Relaxed structures: Ti5Sb

In Ti5Sb, every Ti atom was replaced by Sc or Zr. Each began in the structure of Ti5Sb, and the atoms and the lattice relaxed within its symmetry.

Ti5Sb (Cmmm), relaxed in PBEsol (VASP):
{"group": "Cmmm", "cell": {"a": 3.998, "b": 13.003, "c": 3.947}, "sites": [["Sb", "2c", 0, 0.5, 0.5], ["Ti", "2a", 0, 0, 0], ["Ti", "4i", 0, 0.3288, 0], ["Ti", "4j", 0, 0.1715, 0.5]]}

Sc5Sb (Cmmm), relaxed in PBEsol (VASP):
{"group": "Cmmm", "cell": {"a": 4.431, "b": 13.674, "c": 4.44}, "sites": [["Sb", "2c", 0, 0.5, 0.5], ["Sc", "2a", 0, 0, 0], ["Sc", "4i", 0, 0.329, 0], ["Sc", "4j", 0, 0.1613, 0.5]]}

Zr5Sb (Cmmm), relaxed in PBEsol (VASP):
{"group": "Cmmm", "cell": {"a": 4.334, "b": 14.038, "c": 4.299}, "sites": [["Sb", "2c", 0, 0.5, 0.5], ["Zr", "2a", 0, 0, 0], ["Zr", "4i", 0, 0.3314, 0], ["Zr", "4j", 0, 0.166, 0.5]]}

Sc5Sb (Cmmm), held on the lattice of Ti5Sb, relaxed in r2SCAN (VASP):
{"group": "Cmmm", "cell": {"a": 4.043, "b": 13.179, "c": 3.99}, "sites": [["Sb", "2c", 0, 0.5, 0.5], ["Sc", "2a", 0, 0, 0], ["Sc", "4i", 0, 0.3311, 0], ["Sc", "4j", 0, 0.1622, 0.5]]}

Sc5Sb (Cmmm), held on the lattice of Ti5Sb, relaxed in PBEsol (VASP):
{"group": "Cmmm", "cell": {"a": 3.998, "b": 13.003, "c": 3.947}, "sites": [["Sb", "2c", 0, 0.5, 0.5], ["Sc", "2a", 0, 0, 0], ["Sc", "4i", 0, 0.3323, 0], ["Sc", "4j", 0, 0.1637, 0.5]]}
